Relaxed structures from a DFT study of S on O's site in MgO (Fm-3m)

They can include metastable forms and reference structures, such as a clean host or a free molecule. Learned potentials proposed many of the starting structures, and made any amorphous part.

A periodic cell (Mg39O38S, charge +2, net moment 2 μB), relaxed in HSE06:
78
Lattice="-6.306 4.204 6.306 -6.306 -6.306 4.204 6.306 4.204 6.306" pbc="T T T"
O -2.111 -2.121 2.119
Mg -2.131 -0.031 2.106
O -0.026 -0.021 2.095
Mg -4.233 -4.245 3.97
O -4.204 -2.128 4.235
Mg -2.098 -2.098 4.218
Mg -4.203 0.034 4.187
O -2.105 0.011 4.204
Mg -0.002 0 4.187
O -4.203 2.107 4.201
Mg -2.135 2.112 4.216
O 0.024 2.11 4.172
Mg 2.133 2.148 4.435
Mg -6.545 -4.234 6.275
S -4.203 -4.202 6.305
O -6.289 -2.121 6.304
O -2.074 -2.076 6.309
Mg -4.17 -1.867 6.344
Mg -6.322 0.03 6.296
Mg -2.072 0.032 6.297
O 0.011 0.024 6.286
O -4.203 0.065 6.298
O -6.307 2.104 6.313
Mg -4.204 2.1 6.284
O -2.088 2.115 6.305
Mg -0.009 2.113 6.335
O -4.207 4.182 6.277
O -0.001 4.204 6.313
O 4.198 4.202 6.314
Mg 6.293 4.198 6.296
O 2.106 2.112 6.364
O -8.405 -2.097 8.398
Mg -6.303 -2.097 8.41
O -4.199 -2.076 8.434
Mg -2.087 -2.091 8.415
Mg -8.397 -0.006 8.376
O -6.318 -0.008 8.406
Mg -4.202 0.007 8.427
O -2.099 0.003 8.398
Mg -0.023 -0.004 8.376
O -4.203 2.042 8.412
Mg -6.334 2.075 8.414
Mg -2.084 2.077 8.415
O 0 2.102 8.419
Mg 2.103 2.108 8.4
Mg -4.236 3.974 8.367
O -2.116 4.228 8.406
Mg 0.033 4.188 8.415
O 2.103 4.189 8.421
Mg -8.409 -2.103 10.505
Mg -4.199 -2.071 10.538
O -8.43 -0.003 10.539
Mg -6.271 -0.005 10.495
O -4.203 0 10.51
Mg -2.132 -0.007 10.482
O -0.016 -0.007 10.497
O -6.301 2.096 10.507
Mg -4.203 2.073 10.524
O -2.105 2.106 10.507
Mg -0.002 2.095 10.513
O -4.202 4.234 10.476
Mg -2.097 4.216 10.504
O 0.005 4.205 10.51
O -2.083 6.318 10.52
Mg 0.032 6.318 10.535
Mg -8.167 0.035 12.64
O -6.239 0.002 12.612
Mg -4.203 0.002 12.61
O -2.167 0.002 12.609
Mg -6.275 2.138 12.605
O -4.203 2.122 12.596
Mg -2.133 2.123 12.602
Mg -4.203 4.203 12.617
O -2.099 4.209 12.598
Mg -2.076 6.315 12.641
O -6.298 2.109 14.703
Mg -4.206 2.076 14.683
O -4.205 4.198 14.653

A periodic cell (Mg39O38S, charge +3, net moment 1 μB), relaxed in HSE06:
78
Lattice="-6.306 4.204 6.306 -6.306 -6.306 4.204 6.306 4.204 6.306" pbc="T T T"
O -2.105 -2.126 2.146
Mg -2.158 -0.048 2.118
O -0.04 -0.031 2.074
O 0.518 2.104 3.689
Mg -4.238 -4.223 4.042
Mg -2.097 -2.122 4.221
Mg 0.022 -0.078 4.154
Mg -4.229 0.02 4.192
O -2.068 0.057 4.197
O -4.249 2.118 4.215
Mg -2.28 2.112 4.201
O -4.198 -2.137 4.253
Mg 2.4 2.16 4.604
Mg -6.714 -4.267 6.016
O 0.018 0.068 6.243
O -6.285 -2.145 6.281
O -2.103 -2.113 6.305
Mg -4.138 -1.867 6.302
Mg -6.318 0.031 6.289
Mg -2.066 0.046 6.281
O -4.198 0.061 6.291
O -6.29 2.102 6.328
Mg -4.217 2.094 6.298
O -2.053 2.12 6.261
O 0.011 4.156 6.269
O 4.19 4.202 6.322
O 2.099 2.107 6.437
Mg 2.098 4.246 6.368
Mg 0.009 2.117 6.481
S -4.61 -4.196 6.71
O -8.366 -2.149 8.389
O -4.169 -2.072 8.444
Mg -2.07 -2.073 8.406
Mg -6.264 -2.031 8.383
Mg -8.403 -0.016 8.407
O -6.315 -0.008 8.4
Mg -4.201 0.018 8.411
O -2.101 0.013 8.365
Mg -0.02 -0.01 8.388
Mg -6.321 2.066 8.417
O -4.195 2.05 8.411
Mg -2.092 2.088 8.423
Mg -4.192 3.98 8.358
O -2.127 4.226 8.409
Mg 0.011 4.2 8.434
O 2.086 4.193 8.441
O -0.009 2.104 8.451
Mg 2.111 2.102 8.458
Mg -2.193 -0.008 10.412
O -0.047 -0.014 10.432
O -10.515 -2.088 10.524
Mg -8.4 -2.103 10.503
Mg -6.301 -0.008 10.499
O -4.229 -0.004 10.504
O -6.299 2.09 10.509
Mg -4.2 2.067 10.527
O -2.112 2.087 10.519
Mg -0.004 2.108 10.5
O -4.172 4.246 10.486
Mg -2.072 4.187 10.51
O 0.001 4.197 10.519
Mg 0.018 6.312 10.533
O -8.461 -0.017 10.567
O -2.018 6.314 10.552
Mg -8.234 0 12.644
O -6.277 -0.011 12.6
Mg -4.251 0.005 12.605
O -2.238 -0.001 12.625
Mg -6.293 2.114 12.603
O -4.221 2.125 12.604
Mg -2.159 2.128 12.607
O -2.103 4.204 12.617
Mg -0.012 8.381 12.583
Mg -4.205 4.188 12.653
Mg -2.011 6.308 12.712
O -6.306 2.115 14.69
Mg -4.233 2.097 14.698
O -4.202 4.186 14.691

A periodic cell (Mg39O38S), relaxed in DD-RSH-CAM:
78
Lattice="-6.306 4.204 6.306 -6.306 -6.306 4.204 6.306 4.204 6.306" pbc="T T T"
O -2.108 -2.11 2.098
Mg -2.118 -0.022 2.102
O -0.045 -0.041 2.104
Mg -4.202 -4.207 4.016
Mg -6.304 -6.3 4.208
O -4.202 -2.059 4.155
Mg -2.102 -2.105 4.206
Mg -4.203 0.015 4.173
O -2.106 0.007 4.201
Mg 0.004 0.008 4.198
O -4.203 2.094 4.197
Mg -2.118 2.107 4.226
O -0.044 2.108 4.246
Mg 2.102 2.109 4.388
Mg -6.495 -4.201 6.304
S -4.203 -4.201 6.304
O -6.351 -2.056 6.301
O -2.056 -2.056 6.3
Mg -4.203 -1.915 6.298
Mg -6.327 0.019 6.298
O -4.203 0.038 6.295
Mg -2.079 0.019 6.298
O 0.008 0.013 6.307
O -6.298 2.101 6.315
Mg -4.203 2.09 6.291
O -2.108 2.102 6.315
Mg -0.021 2.111 6.321
O 2.103 2.114 6.341
O -4.203 4.16 6.265
O -8.412 -2.101 8.402
Mg -6.304 -2.104 8.401
O -4.203 -2.053 8.446
Mg -2.102 -2.103 8.4
Mg -8.385 -0.004 8.391
O -6.298 0.004 8.395
Mg -4.202 0.016 8.42
O -2.108 0.005 8.396
Mg -0.021 -0.004 8.39
Mg -6.327 2.088 8.413
O -4.203 2.067 8.416
Mg -2.079 2.088 8.413
O 0.007 2.093 8.404
Mg 2.103 2.118 8.392
Mg -4.203 4.02 8.412
O -2.055 4.163 8.411
Mg 0.018 4.182 8.409
O 2.103 4.212 8.396
Mg -8.408 -2.096 10.514
O -6.3 -2.098 10.513
Mg -4.203 -2.071 10.521
O -2.107 -2.098 10.513
O -8.36 -0.001 10.465
Mg -6.287 0 10.484
O -4.202 0.013 10.514
Mg -2.118 -0.001 10.484
O -0.044 -0.002 10.465
O -6.299 2.1 10.511
Mg -4.203 2.091 10.537
O -2.106 2.1 10.51
Mg 0.003 2.099 10.512
Mg -2.103 4.213 10.505
O 0.007 4.211 10.507
Mg 0.018 6.311 10.533
O -4.203 4.166 10.556
O -2.055 6.313 10.552
Mg -8.217 0.002 12.61
O -6.262 0.002 12.611
Mg -4.203 0.002 12.61
O -2.144 0.002 12.611
Mg -6.288 2.128 12.609
O -4.203 2.099 12.622
Mg -2.118 2.128 12.608
Mg -4.203 4.192 12.625
O -2.108 4.217 12.614
Mg -2.079 6.314 12.627
O -6.299 2.103 14.708
Mg -4.203 2.076 14.7
O -4.203 4.197 14.676

A periodic cell (Mg39O38S, charge +1, net moment 1 μB), relaxed in DD-RSH-CAM:
78
Lattice="-6.306 4.204 6.306 -6.306 -6.306 4.204 6.306 4.204 6.306" pbc="T T T"
O -2.114 -2.116 2.106
Mg -2.126 -0.033 2.104
O -0.039 -0.037 2.1
Mg -4.173 -4.256 3.97
O -4.199 -2.132 4.226
Mg -2.093 -2.105 4.209
Mg -4.201 0.022 4.182
O -2.11 0.003 4.202
Mg -0.006 0.009 4.195
O -4.204 2.098 4.195
Mg -2.125 2.108 4.233
O -0.036 2.112 4.239
Mg 2.073 2.159 4.434
Mg -6.529 -4.225 6.331
S -4.203 -4.201 6.305
O -6.314 -2.091 6.308
O -2.061 -2.06 6.304
Mg -4.178 -1.873 6.344
Mg -6.328 0.024 6.293
O -4.2 0.049 6.297
Mg -2.068 0.027 6.298
O 0.014 0.02 6.298
O -6.309 2.105 6.307
Mg -4.203 2.084 6.279
O -2.105 2.106 6.321
Mg -0.028 2.113 6.332
O -4.202 4.163 6.267
O 0.007 4.207 6.314
Mg 6.3 4.203 6.305
O 2.102 2.117 6.354
O -8.413 -2.1 8.397
Mg -6.313 -2.097 8.407
O -4.204 -2.055 8.443
Mg -2.094 -2.096 8.406
Mg -8.378 -0.006 8.379
O -6.301 0.001 8.389
Mg -4.203 0.023 8.431
O -2.097 0.002 8.403
Mg -0.017 -0.006 8.386
Mg -6.338 2.08 8.413
O -4.206 2.058 8.413
Mg -2.078 2.083 8.418
O 0.008 2.091 8.421
Mg 2.102 2.11 8.395
Mg -4.228 3.98 8.366
O -2.092 4.198 8.402
Mg 0.023 4.18 8.413
O 2.102 4.195 8.415
Mg -8.399 -2.101 10.508
Mg -4.203 -2.063 10.537
O -2.107 -2.099 10.513
O -8.369 -0.004 10.472
Mg -6.28 -0.001 10.478
O -4.202 0.009 10.515
Mg -2.122 -0.001 10.489
O 0.003 -0.009 10.51
O -6.296 2.105 10.509
Mg -4.205 2.085 10.528
O -2.107 2.105 10.509
Mg 0.004 2.09 10.526
O -4.207 4.239 10.485
Mg -2.104 4.221 10.49
O 0.008 4.207 10.507
O -2.102 6.32 10.506
Mg 0.022 6.313 10.527
Mg -8.183 0.026 12.583
O -6.252 0.005 12.609
Mg -4.203 0.003 12.61
O -2.154 0.001 12.611
Mg -6.279 2.14 12.606
O -4.202 2.117 12.601
Mg -2.123 2.131 12.603
Mg -4.202 4.201 12.621
O -2.108 4.22 12.595
Mg -2.083 6.317 12.63
O -6.299 2.104 14.708
Mg -4.203 2.068 14.683
O -4.201 4.194 14.662

A periodic cell (Mg39O38S, charge +2, net moment 2 μB), relaxed in DD-RSH-CAM:
78
Lattice="-6.306 4.204 6.306 -6.306 -6.306 4.204 6.306 4.204 6.306" pbc="T T T"
O -2.114 -2.127 2.12
Mg -2.132 -0.038 2.107
O -0.027 -0.025 2.093
Mg -4.248 -4.253 3.946
O -4.205 -2.146 4.246
Mg -2.098 -2.1 4.221
Mg -4.204 0.036 4.187
O -2.106 0.011 4.203
Mg -0.002 0.003 4.184
O -4.203 2.108 4.2
Mg -2.137 2.111 4.216
O 0.045 2.11 4.154
Mg 2.148 2.157 4.46
Mg -6.57 -4.244 6.261
S -4.203 -4.202 6.305
O -6.269 -2.137 6.302
O -2.073 -2.072 6.312
Mg -4.158 -1.842 6.342
Mg -6.322 0.034 6.294
Mg -2.064 0.037 6.294
O 0.014 0.03 6.285
O -4.202 0.064 6.299
O -6.305 2.103 6.316
Mg -4.204 2.09 6.28
O -2.087 2.119 6.305
Mg -0.01 2.117 6.341
O -4.212 4.18 6.284
O 0.001 4.207 6.314
O 4.197 4.204 6.315
Mg 6.289 4.196 6.294
O 2.106 2.113 6.367
O -8.407 -2.1 8.397
Mg -6.301 -2.101 8.406
O -4.194 -2.073 8.427
Mg -2.082 -2.089 8.417
Mg -8.395 -0.011 8.37
O -6.319 -0.012 8.406
Mg -4.202 0.017 8.431
O -2.1 0.004 8.394
Mg -0.03 -0.006 8.376
O -4.204 2.042 8.412
Mg -6.341 2.07 8.417
Mg -2.084 2.072 8.417
O -0.002 2.104 8.42
Mg 2.104 2.11 8.395
Mg -4.247 3.949 8.368
O -2.137 4.243 8.409
Mg 0.036 4.186 8.417
O 2.103 4.187 8.426
Mg -8.41 -2.099 10.508
Mg -4.196 -2.068 10.542
Mg -6.269 -0.005 10.495
O -4.203 -0.001 10.511
Mg -2.132 -0.006 10.476
O -0.023 -0.01 10.489
O -6.299 2.096 10.508
Mg -4.202 2.07 10.524
O -2.108 2.107 10.507
Mg -0.005 2.093 10.514
Mg -2.095 4.218 10.503
O 0.008 4.204 10.51
O -4.201 4.253 10.464
O -2.077 6.321 10.528
Mg 0.032 6.317 10.541
O -8.451 -0.003 10.556
O -6.233 0.001 12.612
Mg -4.203 0.002 12.61
O -2.173 0.003 12.609
Mg -6.273 2.145 12.604
O -4.203 2.124 12.591
Mg -2.135 2.124 12.6
Mg -4.203 4.201 12.622
O -2.098 4.207 12.597
Mg -2.069 6.316 12.642
Mg -8.142 0.045 12.653
O -4.206 4.198 14.65
O -6.297 2.107 14.702
Mg -4.209 2.072 14.679

A periodic cell (Mg39O38S, charge +4, net moment 2 μB), relaxed in DD-RSH-CAM:
78
Lattice="-6.306 4.204 6.306 -6.306 -6.306 4.204 6.306 4.204 6.306" pbc="T T T"
O -2.053 -2.076 2.139
Mg -2.265 -0.019 2.132
O 0.053 0.132 2.077
O 0.452 2.109 3.808
Mg -4.2 -4.217 4.003
O -4.19 -2.146 4.247
Mg -2.077 -2.119 4.206
Mg 0.044 -0.067 4.239
Mg -4.24 0.016 4.202
O -2.053 0.06 4.182
O -4.256 2.116 4.232
Mg -2.29 2.113 4.209
Mg 2.401 2.097 4.596
Mg -6.843 -4.214 5.92
O -6.266 -2.229 6.269
O -2.091 -2.124 6.294
Mg -4.067 -1.878 6.292
O -4.206 0.046 6.289
Mg -6.296 0.105 6.289
Mg -2.061 0.061 6.276
O 0.012 0.068 6.266
Mg -4.205 2.111 6.307
O -2.059 2.123 6.266
O 0.016 4.157 6.273
O -6.284 2.139 6.359
O 2.124 2.108 6.431
O 4.214 4.226 6.351
Mg 0.014 2.121 6.48
S -4.831 -4.196 6.737
O -8.358 -2.154 8.374
O -4.162 -2.108 8.417
Mg -2.066 -2.087 8.396
Mg -6.261 -2.042 8.441
Mg -8.387 -0.03 8.393
O -6.299 -0.029 8.378
Mg -4.199 0.006 8.396
O -2.114 0.003 8.351
Mg -0.023 -0.013 8.369
Mg -6.282 1.995 8.432
O -4.195 2.065 8.413
Mg -2.08 2.073 8.414
O -0.005 2.1 8.436
Mg 2.114 2.098 8.442
Mg -4.077 3.989 8.41
O -2.097 4.218 8.423
Mg 0.007 4.195 8.432
O 2.056 4.187 8.442
Mg -2.24 -0.008 10.359
O -0.045 -0.007 10.398
Mg 0.011 2.102 10.437
O -10.502 -2.064 10.547
Mg -8.388 -2.104 10.498
O -8.438 -0.017 10.546
Mg -6.297 -0.012 10.506
O -4.242 -0.007 10.487
O -6.293 2.11 10.485
Mg -4.209 2.078 10.535
O -2.096 2.065 10.539
O -4.161 4.207 10.533
Mg -2.057 4.169 10.538
O 0.007 4.18 10.545
O -2.023 6.308 10.546
Mg 0.018 6.314 10.523
Mg -4.214 -2.07 10.555
Mg -8.223 -0.01 12.629
O -6.283 -0.014 12.601
Mg -4.286 0.003 12.605
O -2.3 0 12.634
Mg -6.299 2.109 12.608
O -4.25 2.115 12.616
Mg -2.262 2.121 12.619
O -2.057 4.178 12.628
Mg -4.207 4.185 12.651
Mg -2.007 6.335 12.721
O -6.305 2.111 14.691
Mg -4.235 2.093 14.699
O -4.184 4.19 14.678
Mg -6.29 2.1 16.73

A periodic cell (Mg39O38S, charge +3, net moment 1 μB), relaxed in DD-RSH-CAM:
78
Lattice="-6.306 4.204 6.306 -6.306 -6.306 4.204 6.306 4.204 6.306" pbc="T T T"
O -2.105 -2.131 2.145
Mg -2.159 -0.055 2.12
O -0.051 -0.037 2.074
O 0.53 2.105 3.676
Mg -4.232 -4.23 4.023
O -4.197 -2.144 4.248
Mg -2.1 -2.127 4.22
Mg 0.019 -0.086 4.153
Mg -4.231 0.018 4.189
O -2.071 0.058 4.197
O -4.255 2.119 4.214
Mg -2.297 2.113 4.204
Mg 2.401 2.181 4.616
Mg -6.731 -4.289 6.016
O 0.022 0.072 6.246
O -6.264 -2.157 6.28
O -2.101 -2.113 6.303
Mg -4.125 -1.852 6.296
Mg -6.316 0.038 6.286
O -4.195 0.061 6.289
Mg -2.057 0.056 6.278
O -6.296 2.101 6.327
Mg -4.224 2.088 6.297
O -2.056 2.123 6.263
O -4.21 4.214 6.321
O 0.013 4.158 6.271
O 4.191 4.203 6.32
O 2.095 2.107 6.435
Mg 0.005 2.119 6.497
S -4.628 -4.189 6.718
O -8.365 -2.151 8.389
O -4.164 -2.065 8.447
Mg -2.065 -2.068 8.405
Mg -6.259 -2.022 8.386
Mg -8.404 -0.018 8.402
O -6.315 -0.01 8.397
Mg -4.202 0.019 8.412
O -2.102 0.012 8.369
Mg -0.026 -0.012 8.395
O -4.194 2.05 8.41
Mg -6.324 2.065 8.419
Mg -2.09 2.086 8.427
Mg -4.193 3.965 8.352
O -2.126 4.227 8.411
Mg 0.014 4.198 8.438
O 2.086 4.194 8.438
O -0.006 2.103 8.457
Mg 2.115 2.104 8.451
Mg -2.198 -0.006 10.409
O -0.046 -0.019 10.44
Mg -8.395 -2.105 10.503
Mg -6.295 -0.004 10.498
O -4.226 0.001 10.505
O -6.299 2.093 10.51
Mg -4.2 2.063 10.528
O -2.115 2.087 10.522
Mg -0.003 2.106 10.502
Mg -2.074 4.185 10.51
O 0 4.194 10.52
O -4.172 4.259 10.47
Mg 0.014 6.31 10.535
Mg -4.207 -2.053 10.568
O -8.459 -0.02 10.567
O -2.025 6.315 10.551
Mg -8.216 -0.002 12.639
O -6.275 -0.01 12.602
Mg -4.251 0.006 12.602
O -2.241 0.002 12.629
Mg -6.29 2.119 12.604
O -4.222 2.128 12.601
Mg -2.162 2.127 12.61
O -2.097 4.203 12.615
Mg -0.014 8.374 12.585
Mg -4.204 4.192 12.655
Mg -2.011 6.308 12.719
O -6.306 2.114 14.694
Mg -4.236 2.098 14.695
O -4.207 4.186 14.69

A periodic cell (Mg39O38S, charge +4, net moment 2 μB), relaxed in HSE06:
78
Lattice="-6.306 4.204 6.306 -6.306 -6.306 4.204 6.306 4.204 6.306" pbc="T T T"
O -2.091 -2.123 2.136
Mg -2.181 -0.071 2.129
O -0.008 -0.007 2.094
O 0.371 2.192 3.826
Mg -4.205 -4.226 4.035
O -4.19 -2.139 4.237
Mg -2.069 -2.134 4.197
Mg 0.018 -0.095 4.184
O -2.072 0.049 4.201
Mg -4.226 0.062 4.162
O -4.242 2.128 4.215
Mg -2.263 2.118 4.199
Mg 2.431 1.901 4.629
Mg -6.752 -4.422 5.983
Mg -4.037 -1.746 6.167
O -6.251 -2.19 6.299
O -2.102 -2.124 6.292
Mg -6.306 0.089 6.29
O -4.192 0.114 6.29
Mg -2.033 0.086 6.282
O 0.021 0.058 6.254
O -6.292 2.122 6.324
Mg -4.204 2.141 6.306
O -2.049 2.138 6.262
Mg -2.1 4.21 6.317
O 0.021 4.166 6.275
O 4.187 4.199 6.305
O 2.109 2.095 6.439
Mg 2.098 4.199 6.389
Mg 0.015 2.119 6.464
S -4.822 -3.767 6.906
O -4.19 -2.196 8.342
O -8.38 -2.135 8.385
Mg -2.045 -2.11 8.39
Mg -6.349 -1.998 8.448
Mg -8.407 -0.01 8.397
O -6.296 -0.006 8.38
O -2.128 -0.013 8.357
Mg -0.021 -0.017 8.382
Mg -4.209 0.087 8.385
Mg -6.303 2.089 8.421
O -4.191 2.096 8.415
Mg -2.095 2.102 8.413
O -0.011 2.095 8.443
Mg -4.197 4.062 8.418
O -2.129 4.238 8.425
Mg 0.012 4.192 8.432
O 2.084 4.184 8.433
Mg 2.109 2.086 8.453
Mg -2.208 -0.013 10.392
O -0.012 -0.027 10.443
Mg -6.291 -0.005 10.501
O -4.228 -0.042 10.453
O -6.296 2.082 10.505
Mg -4.202 2.078 10.523
O -2.096 2.065 10.523
Mg 0.003 2.08 10.475
Mg -2.039 4.139 10.515
O -4.182 4.199 10.519
O 0.018 4.173 10.535
O -2.027 6.289 10.519
Mg 0.025 6.305 10.518
O -10.512 -2.059 10.555
O -8.443 -0.018 10.554
Mg -8.222 -0.015 12.62
O -6.27 -0.02 12.6
Mg -4.254 -0.001 12.593
O -2.248 -0.012 12.617
Mg -6.289 2.101 12.6
O -4.224 2.097 12.602
Mg -2.189 2.094 12.604
O -2.08 4.187 12.611
Mg 0.009 8.368 12.556
Mg -4.209 4.138 12.673
Mg -2.007 6.315 12.717
O -6.302 2.105 14.687
Mg -4.226 2.093 14.697
O -4.203 4.18 14.69
